Relaxed structures: MgTiO3

Biaxial strain was applied to MgTiO3 in the (0001) plane. Positive strain is tensile. The atoms and the rest of the lattice relaxed, so that the only stress is the imposed one.

MgTiO3 (R-3), -2% biaxial strain in the (0001) plane, relaxed in PBE (VASP):
{"group": "R-3", "cell": {"a": 4.994, "c": 14.21}, "sites": [["Mg", "6c", 0, 0, 0.3529], ["O", "18f", 0.0178, 0.3696, 0.4199], ["Ti", "6c", 0, 0, 0.1442]]}

MgTiO3 (R-3), -1% biaxial strain in the (0001) plane, relaxed in PBE (VASP):
{"group": "R-3", "cell": {"a": 5.045, "c": 14.114}, "sites": [["Mg", "6c", 0, 0, 0.3538], ["O", "18f", 0.0174, 0.3706, 0.4199], ["Ti", "6c", 0, 0, 0.1439]]}

MgTiO3 (R-3), +1% biaxial strain in the (0001) plane, relaxed in PBE (VASP):
{"group": "R-3", "cell": {"a": 5.147, "c": 13.936}, "sites": [["Mg", "6c", 0, 0, 0.3554], ["O", "18f", 0.0166, 0.6442, 0.42], ["Ti", "6c", 0, 0, 0.1432]]}

MgTiO3 (R-3), +2% biaxial strain in the (0001) plane, relaxed in PBE (VASP):
{"group": "R-3", "cell": {"a": 5.198, "c": 13.853}, "sites": [["Mg", "6c", 0, 0, 0.3561], ["O", "18f", 0.0161, 0.3731, 0.42], ["Ti", "6c", 0, 0, 0.1428]]}

MgTiO3 (R-3), +2% biaxial strain in the (0001) plane, other dimensions held, relaxed in PBE (VASP):
{"group": "R-3", "cell": {"a": 5.198, "c": 14.022}, "sites": [["Mg", "6c", 0, 0, 0.3555], ["O", "18f", 0.0155, 0.3731, 0.4202], ["Ti", "6c", 0, 0, 0.1429]]}
